Relaxed structures: Ga3As2Sb

One point defect at a time was put into Ga3As2Sb: Ga vacancy (site 2 of 6); As-on-Sb antisite (site 2 of 2); F interstitial. The perfect cell has 36 atoms. Its lattice was held, and the atoms relaxed.

A neutral Ga vacancy (site 2 of 6) in Ga3As2Sb (P3m1), 36-atom cell, spin-polarized, relaxed in PBE (GPAW):
{"group": "P31m", "cell": {"a": 7.255, "c": 20.519}, "sites": [["As", "1a", 0, 0, 0.715], ["As", "2b", "1/3", "2/3", 0.7031], ["As", "3c", 0, 0.3332, 0.3826], ["As", "3c", 0, 0.6652, 0.0383], ["As", "3c", 0, 0.6673, 0.5444], ["Ga", "1a", 0, 0, 0.3436], ["Ga", "2b", "1/3", "2/3", 0.3445], ["Ga", "2b", "1/3", "2/3", 0.8254], ["Ga", "3c", 0, 0.3309, 0.9973], ["Ga", "3c", 0, 0.3329, 0.5061], ["Ga", "3c", 0, 0.6648, 0.1594], ["Ga", "3c", 0, 0.6772, 0.6681], ["Sb", "1a", 0, 0, 0.2107], ["Sb", "2b", "1/3", "2/3", 0.2122], ["Sb", "3c", 0, 0.2787, 0.8663]]}

A neutral As-on-Sb antisite (site 2 of 2) in Ga3As2Sb (P3m1), 36-atom cell, relaxed in PBE (GPAW):
{"group": "P31m", "cell": {"a": 7.255, "c": 20.519}, "sites": [["As", "1a", 0, 0, 0.2118], ["As", "1a", 0, 0, 0.702], ["As", "2b", "1/3", "2/3", 0.7017], ["As", "3c", 0, 0.3315, 0.379], ["As", "3c", 0, 0.6657, 0.5405], ["As", "3c", 0, 0.6689, 0.0443], ["Ga", "1a", 0, 0, 0.3367], ["Ga", "1a", 0, 0, 0.8238], ["Ga", "2b", "1/3", "2/3", 0.3417], ["Ga", "2b", "1/3", "2/3", 0.8232], ["Ga", "3c", 0, 0.3315, 0.5013], ["Ga", "3c", 0, 0.3339, 0.0053], ["Ga", "3c", 0, 0.6666, 0.6626], ["Ga", "3c", 0, 0.6822, 0.1665], ["Sb", "2b", "1/3", "2/3", 0.2115], ["Sb", "3c", 0, 0.3342, 0.8737]]}

A neutral F interstitial in Ga3As2Sb (P3m1), 36-atom cell, relaxed in PBE (GPAW):
{"group": "P31m", "cell": {"a": 7.255, "c": 20.519}, "sites": [["As", "1a", 0, 0, 0.7009], ["As", "2b", "1/3", "2/3", 0.7], ["As", "3c", 0, 0.3326, 0.3811], ["As", "3c", 0, 0.6446, 0.0419], ["As", "3c", 0, 0.6663, 0.5407], ["F", "1a", 0, 0, 0.9683], ["Ga", "1a", 0, 0, 0.3421], ["Ga", "1a", 0, 0, 0.8225], ["Ga", "2b", "1/3", "2/3", 0.344], ["Ga", "2b", "1/3", "2/3", 0.8209], ["Ga", "3c", 0, 0.2977, 0.0039], ["Ga", "3c", 0, 0.3328, 0.5029], ["Ga", "3c", 0, 0.6639, 0.1615], ["Ga", "3c", 0, 0.6676, 0.6625], ["Sb", "1a", 0, 0, 0.2111], ["Sb", "2b", "1/3", "2/3", 0.2138], ["Sb", "3c", 0, 0.336, 0.8719]]}
